Orthorhombic Pb5STe4 from first principles

This crystal was derived from Ge5STe4 (Imm2) by replacing Ge by Pb.

Method
r2SCAN: meta-GGA DFT (VASP), gave the structure
HSE06: hybrid DFT (VASP), at the r2SCAN geometry
PBEsol: plane-wave DFT (VASP), relaxed for itself
MACE-MPA-0: machine-learned potential, relaxed for itself

Computing times, on virtual CPUs of a shared Intel Xeon server
Method | k-points | One run
r2SCAN (VASP) | 5×5×5 | 3.8 min on 4 CPUs
PBEsol (VASP) | 5×5×5 | 6.5 min on 1 CPU
r2SCAN+rVV10 (VASP) | 5×5×5 | 6.7 min on 1 CPU
B3LYP (VASP) | 3×3×3 | 4.4 min on 16 CPUs
HSE06 (VASP) | 3×3×3 | 6.7 min on 16 CPUs
MACE-MPA-0 | n/a | under 1 s on 1 CPU
One run is the wall time to compute the 10-atom cell from scratch, at fixed geometry with those k-points, plus any analysis of its bands, orbitals and charges, which differs between methods.

Spin-orbit coupling is left out of the properties listed below, though the crystal holds Pb and Te. The formation energy's elemental references include the S8 molecule.

Structure
data_Pb5STe4
_symmetry_space_group_name_H-M 'Imm2'
_symmetry_Int_Tables_number 44
_cell_length_a 4.543
_cell_length_b 32.058
_cell_length_c 4.632
_cell_angle_alpha 90
_cell_angle_beta 90
_cell_angle_gamma 90
loop_
_atom_site_label
_atom_site_fract_x
_atom_site_fract_y
_atom_site_fract_z
S1 0 0.5 0.1377
Pb1 0 0 0.016
Pb2 0 0.2009 0.0933
Pb3 0 0.4063 0.0936
Te1 0 0.0993 0.114
Te2 0 0.3026 0.1115

Properties
Band gap (eV): r2SCAN gives 0.93, HSE06 gives 1.10, PBEsol gives 0.53
Formation energy (eV/atom): r2SCAN gives −0.518, PBEsol gives −0.381, MACE-MPA-0 gives −0.432
Volume per atom (Å³): r2SCAN gives 33.74, PBEsol gives 32.25, MACE-MPA-0 gives 34.25
Bulk modulus (GPa): MACE-MPA-0 gives 34
Harmonic-mean electron mass (m_e): r2SCAN gives 0.698, PBEsol gives 0.579

In r2SCAN the gap is nearly direct; the valence edge is mainly Te p and Pb s; the conduction edge is mainly Pb p. The hybrid B3LYP in the program VASP disagrees on the band gap, giving 1.55 eV.

Stability
At 0 K, MACE-MPA-0 finds no imaginary vibration in a supercell of 40 atoms.